Relaxed structures: MnPt3O6

One point defect at a time was put into MnPt3O6: O vacancy (4-fold site); O interstitial. The perfect cell has 30 atoms. Its lattice was held, and the atoms relaxed.

A neutral O vacancy (4-fold site) in MnPt3O6 (Cmmm), 30-atom cell, spin-polarized, not the ground state, relaxed in r2SCAN:
{"group": "C2", "cell": {"a": 9.573, "b": 10.023, "c": 7.821, "beta": 114.2}, "sites": [["Mn", "2a", 0, 0.3322, 0], ["Mn", "4c", 0.1744, 0.825, 0.6767], ["O", "2b", 0, 0.6841, 0.5], ["O", "4c", 0.0702, 0.7081, 0.8594], ["O", "4c", 0.0768, 0.9587, 0.8502], ["O", "4c", 0.0976, 0.2049, 0.7915], ["O", "4c", 0.1035, 0.4647, 0.8054], ["O", "4c", 0.1553, 0.48, 0.1557], ["O", "4c", 0.1579, 0.2016, 0.1375], ["O", "4c", 0.2355, 0.2009, 0.5269], ["O", "4c", 0.244, 0.4556, 0.511], ["Pt", "2a", 0, 0.8374, 0], ["Pt", "4c", 0.073, 0.0769, 0.3547], ["Pt", "4c", 0.0823, 0.5822, 0.3299], ["Pt", "4c", 0.1734, 0.3358, 0.663], ["Pt", "4c", 0.2492, 0.0878, 0.9931]]}

A neutral O vacancy (4-fold site) in MnPt3O6 (Cmmm), 30-atom cell, spin-polarized, not the ground state, relaxed in PBEsol:
{"group": "C2", "cell": {"a": 9.541, "b": 9.951, "c": 7.768, "beta": 113.59}, "sites": [["Mn", "2b", 0, 0.6661, 0.5], ["Mn", "4c", 0.1743, 0.1598, 0.1769], ["O", "2a", 0, 0.0208, 0], ["O", "4c", 0.0711, 0.0419, 0.3581], ["O", "4c", 0.0773, 0.2912, 0.3493], ["O", "4c", 0.096, 0.5376, 0.2917], ["O", "4c", 0.103, 0.7975, 0.3061], ["O", "4c", 0.1556, 0.8114, 0.6558], ["O", "4c", 0.1585, 0.5394, 0.6373], ["O", "4c", 0.2349, 0.5333, 0.0248], ["O", "4c", 0.2449, 0.7878, 0.01], ["Pt", "2b", 0, 0.1703, 0.5], ["Pt", "4c", 0.0728, 0.4087, 0.8549], ["Pt", "4c", 0.0823, 0.9156, 0.8303], ["Pt", "4c", 0.173, 0.6684, 0.1626], ["Pt", "4c", 0.249, 0.4211, 0.4934]]}

A neutral O vacancy (4-fold site) in MnPt3O6 (Cmmm), 30-atom cell, spin-polarized, not the ground state, relaxed in r2SCAN+rVV10:
{"group": "C2", "cell": {"a": 9.541, "b": 9.997, "c": 7.796, "beta": 114.22}, "sites": [["Mn", "2a", 0, 0.3322, 0], ["Mn", "4c", 0.1739, 0.8256, 0.6759], ["O", "2b", 0, 0.684, 0.5], ["O", "4c", 0.0704, 0.7085, 0.8588], ["O", "4c", 0.0772, 0.9583, 0.8499], ["O", "4c", 0.0973, 0.2054, 0.792], ["O", "4c", 0.1034, 0.4644, 0.8058], ["O", "4c", 0.1552, 0.4799, 0.1553], ["O", "4c", 0.1575, 0.2014, 0.1382], ["O", "4c", 0.2356, 0.201, 0.5265], ["O", "4c", 0.2443, 0.4551, 0.5102], ["Pt", "2a", 0, 0.8375, 0], ["Pt", "4c", 0.0728, 0.0767, 0.3551], ["Pt", "4c", 0.0823, 0.5821, 0.3298], ["Pt", "4c", 0.1735, 0.3359, 0.663], ["Pt", "4c", 0.2491, 0.0879, 0.9934]]}

A neutral O interstitial in MnPt3O6 (Cmmm), 30-atom cell, spin-polarized, not the ground state, relaxed in r2SCAN:
{"group": "C2", "cell": {"a": 9.573, "b": 10.023, "c": 7.821, "beta": 114.2}, "sites": [["Mn", "2a", 0, 0.3188, 0], ["Mn", "4c", 0.1711, 0.84, 0.6907], ["O", "2b", 0, 0.9754, 0.5], ["O", "4c", 0.064, 0.7, 0.8559], ["O", "4c", 0.073, 0.9574, 0.867], ["O", "4c", 0.075, 0.6876, 0.5105], ["O", "4c", 0.0921, 0.4614, 0.7998], ["O", "4c", 0.0945, 0.2022, 0.8113], ["O", "4c", 0.1605, 0.4714, 0.1445], ["O", "4c", 0.1652, 0.1774, 0.1705], ["O", "4c", 0.2149, 0.1854, 0.5432], ["O", "4c", 0.2425, 0.4478, 0.5212], ["Pt", "2a", 0, 0.828, 0], ["Pt", "4c", 0.0788, 0.0745, 0.3326], ["Pt", "4c", 0.0998, 0.574, 0.3236], ["Pt", "4c", 0.1586, 0.3299, 0.6647], ["Pt", "4c", 0.2468, 0.5798, 0.9906]]}

A neutral O interstitial in MnPt3O6 (Cmmm), 30-atom cell, spin-polarized, not the ground state, relaxed in PBEsol:
{"group": "C2", "cell": {"a": 9.541, "b": 9.951, "c": 7.768, "beta": 113.59}, "sites": [["Mn", "2b", 0, 0.6576, 0.5], ["Mn", "4c", 0.1728, 0.1787, 0.1879], ["O", "2a", 0, 0.3109, 0], ["O", "4c", 0.0649, 0.0391, 0.355], ["O", "4c", 0.0735, 0.2952, 0.3652], ["O", "4c", 0.0748, 0.0311, 0.0086], ["O", "4c", 0.0914, 0.7994, 0.3008], ["O", "4c", 0.0937, 0.5415, 0.3124], ["O", "4c", 0.1604, 0.8053, 0.6443], ["O", "4c", 0.1645, 0.52, 0.6694], ["O", "4c", 0.2151, 0.5244, 0.0415], ["O", "4c", 0.2427, 0.7854, 0.0202], ["Pt", "2b", 0, 0.1665, 0.5], ["Pt", "4c", 0.0788, 0.4128, 0.8324], ["Pt", "4c", 0.0995, 0.9125, 0.8229], ["Pt", "4c", 0.1578, 0.6685, 0.164], ["Pt", "4c", 0.2471, 0.9184, 0.4911]]}

A neutral O interstitial in MnPt3O6 (Cmmm), 30-atom cell, spin-polarized, not the ground state, relaxed in r2SCAN+rVV10:
{"group": "C2", "cell": {"a": 9.541, "b": 9.997, "c": 7.796, "beta": 114.22}, "sites": [["Mn", "2a", 0, 0.3189, 0], ["Mn", "4c", 0.1712, 0.8399, 0.6911], ["O", "2b", 0, 0.975, 0.5], ["O", "4c", 0.0641, 0.7004, 0.855], ["O", "4c", 0.0734, 0.9573, 0.8669], ["O", "4c", 0.0754, 0.6872, 0.5114], ["O", "4c", 0.0919, 0.4613, 0.8], ["O", "4c", 0.0944, 0.2027, 0.8118], ["O", "4c", 0.1601, 0.4715, 0.1439], ["O", "4c", 0.1651, 0.1776, 0.1708], ["O", "4c", 0.2147, 0.1854, 0.5429], ["O", "4c", 0.2429, 0.4472, 0.5207], ["Pt", "2a", 0, 0.828, 0], ["Pt", "4c", 0.0786, 0.0744, 0.3325], ["Pt", "4c", 0.0999, 0.5739, 0.3236], ["Pt", "4c", 0.1586, 0.3301, 0.6646], ["Pt", "4c", 0.2467, 0.5801, 0.9904]]}
